Relaxed structures: Pt5Se6Te4

In Pt5Se6Te4, every Pt atom was replaced by Ti, Zr or W. Each began in the structure of Pt5Se6Te4, and the atoms and the lattice relaxed within its symmetry.

Pt5Se6Te4 (P-3m1), relaxed in r2SCAN+rVV10:
{"group": "P-3m1", "cell": {"a": 3.871, "c": 25.793}, "sites": [["Pt", "1b", 0, 0, 0.5], ["Pt", "2c", 0, 0, 0.11], ["Pt", "2c", 0, 0, 0.2986], ["Se", "2d", "1/3", "2/3", 0.1598], ["Se", "2d", "1/3", "2/3", 0.346], ["Se", "2d", "1/3", "2/3", 0.7493], ["Te", "2d", "1/3", "2/3", 0.5559], ["Te", "2d", "1/3", "2/3", 0.9442]]}

Ti5Se6Te4 (P-3m1), relaxed in rVV10:
{"group": "P-3m1", "cell": {"a": 3.668, "c": 31.865}, "sites": [["Se", "2d", "1/3", "2/3", 0.1582], ["Se", "2d", "1/3", "2/3", 0.3465], ["Se", "2d", "1/3", "2/3", 0.7487], ["Te", "2d", "1/3", "2/3", 0.5563], ["Te", "2d", "1/3", "2/3", 0.9454], ["Ti", "1b", 0, 0, 0.5], ["Ti", "2c", 0, 0, 0.1132], ["Ti", "2c", 0, 0, 0.2989]]}

Zr5Se6Te4 (P-3m1), relaxed in rVV10:
{"group": "P-3m1", "cell": {"a": 3.885, "c": 32.272}, "sites": [["Se", "2d", "1/3", "2/3", 0.1565], ["Se", "2d", "1/3", "2/3", 0.3464], ["Se", "2d", "1/3", "2/3", 0.751], ["Te", "2d", "1/3", "2/3", 0.558], ["Te", "2d", "1/3", "2/3", 0.9496], ["Zr", "1b", 0, 0, 0.5], ["Zr", "2c", 0, 0, 0.1096], ["Zr", "2c", 0, 0, 0.2976]]}

W5Se6Te4 (P-3m1), unstable to distortion according to a learned potential, relaxed in rVV10:
{"group": "P-3m1", "cell": {"a": 3.453, "c": 34.151}, "sites": [["Se", "2d", "1/3", "2/3", 0.1601], ["Se", "2d", "1/3", "2/3", 0.3464], ["Se", "2d", "1/3", "2/3", 0.7511], ["Te", "2d", "1/3", "2/3", 0.5562], ["Te", "2d", "1/3", "2/3", 0.9452], ["W", "1b", 0, 0, 0.5], ["W", "2c", 0, 0, 0.1121], ["W", "2c", 0, 0, 0.2977]]}

W5Se6Te4 (P-3m1), held on the lattice of Pt5Se6Te4, relaxed in r2SCAN+rVV10:
{"group": "P-3m1", "cell": {"a": 3.871, "c": 25.803}, "sites": [["Se", "2d", "1/3", "2/3", 0.1583], ["Se", "2d", "1/3", "2/3", 0.3483], ["Se", "2d", "1/3", "2/3", 0.7544], ["Te", "2d", "1/3", "2/3", 0.5612], ["Te", "2d", "1/3", "2/3", 0.9532], ["W", "1b", 0, 0, 0.5], ["W", "2c", 0, 0, 0.1096], ["W", "2c", 0, 0, 0.2964]]}

W5Se6Te4 (P-3m1), held on the lattice of Pt5Se6Te4, relaxed in rVV10:
{"group": "P-3m1", "cell": {"a": 3.958, "c": 26.005}, "sites": [["Se", "2d", "1/3", "2/3", 0.1584], ["Se", "2d", "1/3", "2/3", 0.3479], ["Se", "2d", "1/3", "2/3", 0.7541], ["Te", "2d", "1/3", "2/3", 0.5609], ["Te", "2d", "1/3", "2/3", 0.9525], ["W", "1b", 0, 0, 0.5], ["W", "2c", 0, 0, 0.1105], ["W", "2c", 0, 0, 0.2962]]}
